Orthorhombic Hf5Au from first principles

This crystal was modelled from Nb5Au (Cmmm) by replacing Nb by Ta, then replacing Ta by Hf.

How was it computed?
The DFT code relaxed the cell in r2SCAN, with the DFT code's soft PAW datasets, plane waves to 500 eV, Gaussian smearing of 0.1 eV. A copy was also relaxed with the hybrid HSE06, PBEsol and the machine-learned potential PET-MAD-S 1.6.

Computing times, on virtual CPUs of a shared AMD EPYC server
Method | k-points | One run
r2SCAN | 8×8×11 | 2 min on 1 CPU
PBEsol | 8×8×11 | 72 s on 1 CPU
r2SCAN+SOC | 8×8×11 | 2 min on 4 CPUs
HSE06 | 7×7×9 | 50 s on 12 CPUs
PET-MAD-S 1.6 | n/a | under 1 s on 1 CPU
One run is the wall time to compute the 6-atom cell from scratch, at fixed geometry with those k-points, plus any analysis of its bands, orbitals and charges, which differs between methods.

The cell's proportions changed by 34% as it relaxed. HSE06 tends to make a metal's bands too wide and its moments too large, so a GGA is often nearer to measurement. The density of states is a broadened average over interpolated bands, and can be 20% or more from the value at the Fermi level itself.

Where are the atoms?
The crystal is orthorhombic (Cmmm). Its primitive cell in JSON:
{"lattice_angstrom": [[2.1982, -6.5595, 0.0], [2.1982, 6.5595, 0.0], [0.0, 0.0, 4.3803]], "species": ["Hf", "Hf", "Hf", "Hf", "Hf", "Au"], "fractional": [[0.0, 0.0, 0.0], [0.6678, 0.3322, 0.0], [0.3322, 0.6678, 0.0], [0.834, 0.166, 0.5], [0.166, 0.834, 0.5], [0.5, 0.5, 0.5]]}

What is known of its stability?
At 0 K, r2SCAN finds no imaginary vibration at the zone centre.

What does the calculation predict?
Property | r2SCAN | HSE06 | PBEsol | PET-MAD-S 1.6
Formation energy (eV/atom) | −0.114 | −0.080 | −0.138 | −0.152
Volume per atom (Å³) | 21.05 | 21.46 | 20.41 | 20.71
Bulk modulus (GPa) | n/a | n/a | 123 | 115
Density of states at E_F (states/eV per atom) | 1.08 | 0.78 | 1.17 | n/a
Shear modulus (GPa) | n/a | n/a | 36 | 38
Debye temperature from elasticity (K) | n/a | n/a | 193 | 197

It has no band gap in r2SCAN, and the states at the Fermi level are mainly Hf d. It has none in HSE06 either.